Relaxed structures: Ta4W

A uniaxial stress strained Ta4W along [11-20]. Positive strain is tensile. Indices refer to the conventional cell of the ordered crystal (R-3m). On the cubic axes of the simpler crystal in which Ta and W aren't told apart, [11-20] is of the type <110>. The atoms and the rest of the lattice relaxed, so that the only stress is the imposed one.

Ta4W (R-3m), relaxed in SOGGA (VASP):
{"group": "R-3m", "cell": {"a": 4.588, "c": 14.093}, "sites": [["Ta", "6c", 0, 0, 0.196], ["Ta", "6c", 0, 0, 0.3975], ["W", "3a", 0, 0, 0]]}

Ta4W (R-3m), relaxed in rev-vdW-DF2 (CP2K):
{"group": "R-3m", "cell": {"a": 4.619, "c": 14.188}, "sites": [["Ta", "6c", 0, 0, 0.1958], ["Ta", "6c", 0, 0, 0.3975], ["W", "3a", 0, 0, 0]]}

Ta4W (R-3m), -1.5% uniaxial strain along [11-20], relaxed in r2SCAN (our DFT code):
{"group": "C2/m", "cell": {"a": 8.067, "b": 4.556, "c": 5.464, "beta": 119.51}, "sites": [["Ta", "4i", 0.1025, 0.5, 0.8082], ["Ta", "4i", 0.195, 0, 0.585], ["W", "2a", 0, 0, 0]]}

Ta4W (R-3m), -1.5% uniaxial strain along [11-20], relaxed in PBEsol (our DFT code):
{"group": "C2/m", "cell": {"a": 8.007, "b": 4.524, "c": 5.427, "beta": 119.45}, "sites": [["Ta", "4i", 0.1024, 0.5, 0.8076], ["Ta", "4i", 0.1959, 0, 0.5877], ["W", "2a", 0, 0, 0]]}

Ta4W (R-3m), -1.5% uniaxial strain along [11-20], relaxed in SOGGA (VASP):
{"group": "C2/m", "cell": {"a": 7.998, "b": 4.519, "c": 5.42, "beta": 119.5}, "sites": [["Ta", "4i", 0.1023, 0.5, 0.8075], ["Ta", "4i", 0.1959, 0, 0.588], ["W", "2a", 0, 0, 0]]}

Ta4W (R-3m), -1.5% uniaxial strain along [11-20], relaxed in r2SCAN+SOC (our DFT code):
{"group": "C2/m", "cell": {"a": 8.066, "b": 4.556, "c": 5.461, "beta": 119.53}, "sites": [["Ta", "4i", 0.1026, 0.5, 0.8084], ["Ta", "4i", 0.195, 0, 0.5849], ["W", "2a", 0, 0, 0]]}

Ta4W (R-3m), -1.5% uniaxial strain along [11-20], relaxed in HSE06 (our DFT code):
{"group": "C2/m", "cell": {"a": 8.066, "b": 4.555, "c": 5.465, "beta": 119.52}, "sites": [["Ta", "4i", 0.1028, 0.5, 0.8091], ["Ta", "4i", 0.1942, 0, 0.5829], ["W", "2a", 0, 0, 0]]}

Ta4W (R-3m), -3% uniaxial strain along [11-20], relaxed in r2SCAN (our DFT code):
{"group": "C2/m", "cell": {"a": 8.125, "b": 4.487, "c": 5.491, "beta": 119.57}, "sites": [["Ta", "4i", 0.1023, 0.5, 0.8082], ["Ta", "4i", 0.195, 0, 0.5853], ["W", "2a", 0, 0, 0]]}

Ta4W (R-3m), -3% uniaxial strain along [11-20], relaxed in PBEsol (our DFT code):
{"group": "C2/m", "cell": {"a": 8.065, "b": 4.455, "c": 5.454, "beta": 119.49}, "sites": [["Ta", "4i", 0.1021, 0.5, 0.8077], ["Ta", "4i", 0.1958, 0, 0.5878], ["W", "2a", 0, 0, 0]]}

Ta4W (R-3m), -3% uniaxial strain along [11-20], relaxed in SOGGA (VASP):
{"group": "C2/m", "cell": {"a": 8.054, "b": 4.451, "c": 5.449, "beta": 119.58}, "sites": [["Ta", "4i", 0.1021, 0.5, 0.8075], ["Ta", "4i", 0.1959, 0, 0.5881], ["W", "2a", 0, 0, 0]]}

Ta4W (R-3m), -3% uniaxial strain along [11-20], relaxed in r2SCAN+SOC (our DFT code):
{"group": "C2/m", "cell": {"a": 8.123, "b": 4.487, "c": 5.49, "beta": 119.63}, "sites": [["Ta", "4i", 0.1025, 0.5, 0.8085], ["Ta", "4i", 0.195, 0, 0.5852], ["W", "2a", 0, 0, 0]]}

Ta4W (R-3m), -3% uniaxial strain along [11-20], relaxed in HSE06 (our DFT code):
{"group": "C2/m", "cell": {"a": 8.126, "b": 4.485, "c": 5.491, "beta": 119.6}, "sites": [["Ta", "4i", 0.1025, 0.5, 0.8093], ["Ta", "4i", 0.1942, 0, 0.5829], ["W", "2a", 0, 0, 0]]}

Ta4W (R-3m), -4.5% uniaxial strain along [11-20], relaxed in r2SCAN (our DFT code):
{"group": "C2/m", "cell": {"a": 8.187, "b": 4.417, "c": 5.52, "beta": 119.6}, "sites": [["Ta", "4i", 0.102, 0.5, 0.8084], ["Ta", "4i", 0.1951, 0, 0.5858], ["W", "2a", 0, 0, 0]]}

Ta4W (R-3m), -4.5% uniaxial strain along [11-20], relaxed in PBEsol (our DFT code):
{"group": "C2/m", "cell": {"a": 8.126, "b": 4.386, "c": 5.484, "beta": 119.52}, "sites": [["Ta", "4i", 0.1019, 0.5, 0.8079], ["Ta", "4i", 0.1959, 0, 0.5881], ["W", "2a", 0, 0, 0]]}

Ta4W (R-3m), -4.5% uniaxial strain along [11-20], relaxed in SOGGA (VASP):
{"group": "C2/m", "cell": {"a": 8.114, "b": 4.382, "c": 5.48, "beta": 119.63}, "sites": [["Ta", "4i", 0.1019, 0.5, 0.8076], ["Ta", "4i", 0.196, 0, 0.5884], ["W", "2a", 0, 0, 0]]}

Ta4W (R-3m), -4.5% uniaxial strain along [11-20], relaxed in r2SCAN+SOC (our DFT code):
{"group": "C2/m", "cell": {"a": 8.185, "b": 4.417, "c": 5.521, "beta": 119.72}, "sites": [["Ta", "4i", 0.1022, 0.5, 0.8086], ["Ta", "4i", 0.195, 0, 0.5856], ["W", "2a", 0, 0, 0]]}

Ta4W (R-3m), -4.5% uniaxial strain along [11-20], relaxed in HSE06 (our DFT code):
{"group": "C2/m", "cell": {"a": 8.2, "b": 4.416, "c": 5.515, "beta": 119.52}, "sites": [["Ta", "4i", 0.1022, 0.5, 0.8096], ["Ta", "4i", 0.1943, 0, 0.5833], ["W", "2a", 0, 0, 0]]}

Ta4W (R-3m), -4.5% uniaxial strain along [11-20], relaxed in rev-vdW-DF2 (CP2K):
{"group": "C2/m", "cell": {"a": 8.169, "b": 4.411, "c": 5.517, "beta": 119.61}, "sites": [["Ta", "4i", 0.1019, 0.5, 0.8079], ["Ta", "4i", 0.1958, 0, 0.5881], ["W", "2a", 0, 0, 0]]}

Ta4W (R-3m), -4.5% uniaxial strain along [11-20], other dimensions held, relaxed in r2SCAN (our DFT code):
{"group": "C2/m", "cell": {"a": 8.012, "b": 4.417, "c": 5.436, "beta": 119.42}, "sites": [["Ta", "4i", 0.1022, 0.5, 0.8079], ["Ta", "4i", 0.1955, 0, 0.5868], ["W", "2a", 0, 0, 0]]}

Ta4W (R-3m), -4.5% uniaxial strain along [11-20], other dimensions held, relaxed in PBEsol (our DFT code):
{"group": "C2/m", "cell": {"a": 7.955, "b": 4.386, "c": 5.4, "beta": 119.41}, "sites": [["Ta", "4i", 0.1021, 0.5, 0.8073], ["Ta", "4i", 0.1964, 0, 0.5892], ["W", "2a", 0, 0, 0]]}

Ta4W (R-3m), -4.5% uniaxial strain along [11-20], other dimensions held, relaxed in SOGGA (VASP):
{"group": "C2/m", "cell": {"a": 7.947, "b": 4.382, "c": 5.392, "beta": 119.42}, "sites": [["Ta", "4i", 0.102, 0.5, 0.8071], ["Ta", "4i", 0.1964, 0, 0.5894], ["W", "2a", 0, 0, 0]]}

Ta4W (R-3m), -4.5% uniaxial strain along [11-20], other dimensions held, relaxed in r2SCAN+SOC (our DFT code):
{"group": "C2/m", "cell": {"a": 8.012, "b": 4.417, "c": 5.435, "beta": 119.43}, "sites": [["Ta", "4i", 0.1024, 0.5, 0.8081], ["Ta", "4i", 0.1955, 0, 0.5866], ["W", "2a", 0, 0, 0]]}

Ta4W (R-3m), -4.5% uniaxial strain along [11-20], other dimensions held, relaxed in HSE06 (our DFT code):
{"group": "C2/m", "cell": {"a": 8.009, "b": 4.416, "c": 5.44, "beta": 119.39}, "sites": [["Ta", "4i", 0.1026, 0.5, 0.8091], ["Ta", "4i", 0.1947, 0, 0.5844], ["W", "2a", 0, 0, 0]]}
